Orthorhombic NaLuTi2O6 from first principles

NaLuTi2O6 was built from KLuTi2O6 (Cm; itself made from BaTiO3 by substitution) by replacing K by Na.

How was it computed?
PBE: plane-wave DFT (VASP), gave the structure
HSE06: hybrid DFT (our DFT code), at the PBE geometry
PBEsol+U: plane-wave DFT (our DFT code; an effective U of 4 eV on Ti d (orthogonalised atomic orbitals)), relaxed for itself

Computing times, on virtual CPUs of a shared Intel Xeon (Granite Rapids) server
Method | k-points | One run
PBE (VASP) | 6×6×3 | not given
PBEsol+U (our DFT code) | 6×6×3 | 36 s on 1 CPU
r2SCAN (our DFT code) | 6×6×3 | 43 s on 1 CPU
HSE06 (our DFT code) | 4×4×2 | 2.8 min on 1 CPU
One run is the wall time to compute the 10-atom cell from scratch, at fixed geometry with those k-points, plus any analysis of its bands, orbitals and charges, which differs between methods.

A machine-learned potential finds that this structure, once disturbed, distorts and gains at least 112 meV per atom. PBE (VASP): With the Lu_3 pseudopotential, Lu's bonds to O and F come out up to about 1% shorter than in all-electron runs with the same functional, and volumes up to 4% smaller. In PBEsol+U, the conduction edge lies off the points of symmetry and was only roughly located, which at times puts the electron mass 10% or more off.

What does the calculation predict?
Band gap (eV): PBE gives 2.49, HSE06 gives 4.02, PBEsol+U gives 2.68
Formation energy (eV/atom): PBE gives −2.982
Volume per atom (Å³): PBE gives 11.84, PBEsol+U gives 11.46
Harmonic-mean electron mass (m_e): PBEsol+U gives 1.411
Harmonic-mean hole mass (m_e): PBE gives 1.55, PBEsol+U gives 1.47

In PBE the gap is indirect; the valence edge is mainly O p; the conduction edge is mainly Ti d.

What is known of its stability?
At 0 K, PBE in our DFT code finds it unstable, with imaginary vibration at the zone centre (down to 80i cm⁻¹).

Where are the atoms?
The crystal is orthorhombic, Amm2 (No. 38), with a = 7.703 Å, b = 5.435 Å, c = 5.657 Å. Its sites are O 8f (0.225, 0.261, 0.284), 2a (0, 0, 0.543), 2b (1/2, 0, 0.519); Na 2b (1/2, 0, 0.956); Ti 4c (0.255, 0, 0.490); Lu 2a (0, 0, 0.924). Na has 7 O at 2.47 to 2.74 Å; Lu has 5 O at 2.16 to 2.31 Å; Ti has 6 O at 1.85 to 2.12 Å.